SnSi3Bi4S4 (P1)

SnSi3Bi4S4 was derived from SiAsS (P-1) by replacing 25% of the Si by Sn in an ordered pattern, then replacing As by Bi.

Method
VASP relaxed the cell in rev-vdW-DF2, with PBE PAW potentials (Si, S, Sn_d, Bi_d), a 450 eV cutoff, Gaussian smearing of 0.02 eV. That geometry also served for the hybrid HSE06+D3(BJ) (VASP). A copy was also relaxed with the machine-learned potential PET-OMat-S+D3(BJ).

Computing times, on virtual CPUs of a shared Intel Xeon server
Method | k-points | One run
rev-vdW-DF2 (VASP) | 5×5×4 | not given
r2SCAN+D3(BJ) (GPAW) | 5×5×4 | 11 min on 8 CPUs
TASK (VASP) | 5×5×4 | not given
M06-HF (VASP) | 3×3×2 | not given
HSE06+D3(BJ) (VASP) | 3×3×2 | not given
PET-OMat-S+D3(BJ) | n/a | under 1 s on 1 CPU
One run is the wall time to compute the 12-atom cell from scratch, at fixed geometry with those k-points, plus any analysis of its bands, orbitals and charges, which differs between methods.

Spin-orbit coupling is left out of the properties listed below, though the crystal holds Bi. The formation energy's elemental references include the S8 molecule.

Properties
Method | Band gap (eV) | Formation energy (eV/atom) | Volume per atom (Å³) | Bulk modulus (GPa)
rev-vdW-DF2 | 0.00 | −0.205 | 28.12 | n/a
HSE06+D3(BJ) | 0.42 | n/a | n/a | n/a
PET-OMat-S+D3(BJ) | n/a | −0.206 | 27.07 | 24

It has no band gap in rev-vdW-DF2. M06-HF typically makes a semiconductor's gap 4.5 eV too wide. The hybrid M06-HF in the program VASP disagrees on the band gap, giving 4.65 eV.

Stability
At 0 K, PET-OMat-S+D3(BJ) finds no imaginary vibration in a supercell of 48 atoms.

Structure
The crystal is triclinic, P1 (No. 1), with a = 6.401 Å, b = 7.104 Å, c = 8.090 Å, α = 94.2°, β = 104.2°, γ = 106.7°. Its sites are Sn (0.124, 0.625, 0.376); Si (0.615, 0.116, 0.883), (0.388, 0.888, 0.112), (0.878, 0.376, 0.623); S (0.241, 0.487, 0.651), (0.748, 0.006, 0.120), (0.255, 0.998, 0.874), (0.721, 0.473, 0.388); Bi (0.296, 0.060, 0.394), (0.776, 0.521, 0.905), (0.240, 0.476, 0.072), (0.718, 0.972, 0.601).